Relaxed structures: AsNbS4

Sheets with different numbers of (100) layers were taken from layered AsNbS4, stacked as in the bulk. Indices refer to the conventional cell of the ordered crystal (Cm). Each sheet stands free in vacuum, and its atoms and in-plane lattice relaxed.

AsNbS4 (Cm), relaxed in PBE+D3(BJ) (VASP):
{"group": "Cm", "cell": {"a": 11.96, "b": 3.378, "c": 6.041, "beta": 100.44}, "sites": [["As", "2a", 0.473, 0.5, 0.9952], ["Nb", "2a", 0.019, 0.5, 0.5102], ["S", "2a", 0.127, 0.5, 0.8649], ["S", "2a", 0.1383, 0, 0.3867], ["S", "2a", 0.3617, 0, 0.7578], ["S", "2a", 0.3749, 0.5, 0.3165]]}

A sheet of AsNbS4 (Cm), 1 layer, relaxed in PBE+D3(BJ) (VASP):
6
Lattice="6.0577 0 0 0 3.3901 0 0 0 16.2543" pbc="T T F"
S 4.014 0 6.481
S 1.071 1.695 6.657
Nb 3.008 1.695 7.882
As 6.048 0 8.462
S 3.854 0 9.589
S 1.187 1.695 9.764

A sheet of AsNbS4 (Cm), 2 layers, relaxed in PBE+D3(BJ) (VASP):
12
Lattice="6.0499 0 0 0 3.3831 0 0 0 22.1351" pbc="T T F"
S 4.004 0 6.473
S 1.066 1.692 6.643
Nb 2.997 1.692 7.882
As 6.023 0 8.435
S 3.845 0 9.576
S 1.163 1.692 9.75
S 2.932 1.692 12.385
S 0.014 0 12.528
Nb 1.929 0 13.784
As 4.955 1.692 14.354
S 2.784 1.692 15.495
S 0.102 0 15.651
